Computed properties of Ag5Ga2 (P-1)

This crystal was modelled from Ag5Al2 (P-1) by replacing Al by Ga.

VASP relaxed the cell in PBEsol, with PBE PAW potentials (Ga_d, Ag), a 450 eV cutoff, Gaussian smearing of 0.1 eV. A copy was also relaxed with the machine-learned potential PET-OMat-S.

Computing times, on virtual CPUs of a shared Intel Xeon server
Method | k-points | One run
PBEsol (VASP) | 8×8×7 | 4.5 min on 2 CPUs
PET-OMat-S | n/a | under 1 s on 1 CPU
One run is the wall time to compute the 7-atom cell from scratch, at fixed geometry with those k-points, plus any analysis of its bands, orbitals and charges, which differs between methods.

The density of states is a broadened average over interpolated bands, and can be 20% or more from the value at the Fermi level itself.

Method | Formation energy (eV/atom) | Volume per atom (Å³) | Bulk modulus (GPa) | Density of states at E_F (states/eV per atom)
PBEsol | −0.038 | 16.40 | n/a | 0.27
PET-OMat-S | −0.027 | 17.61 | 77 | n/a

It has no band gap in PBEsol.

At 0 K, PET-OMat-S finds no imaginary vibration in a supercell of 56 atoms.

data_Ag5Ga2
_symmetry_space_group_name_H-M 'P-1'
_symmetry_Int_Tables_number 2
_cell_length_a 4.882
_cell_length_b 4.931
_cell_length_c 5.018
_cell_angle_alpha 100.28
_cell_angle_beta 98.27
_cell_angle_gamma 100.67
loop_
_atom_site_label
_atom_site_fract_x
_atom_site_fract_y
_atom_site_fract_z
Ga1 0.5795 0.1508 0.2858
Ag1 0 0 0
Ag2 0.1491 0.2861 0.5638
Ag3 0.2888 0.5853 0.1419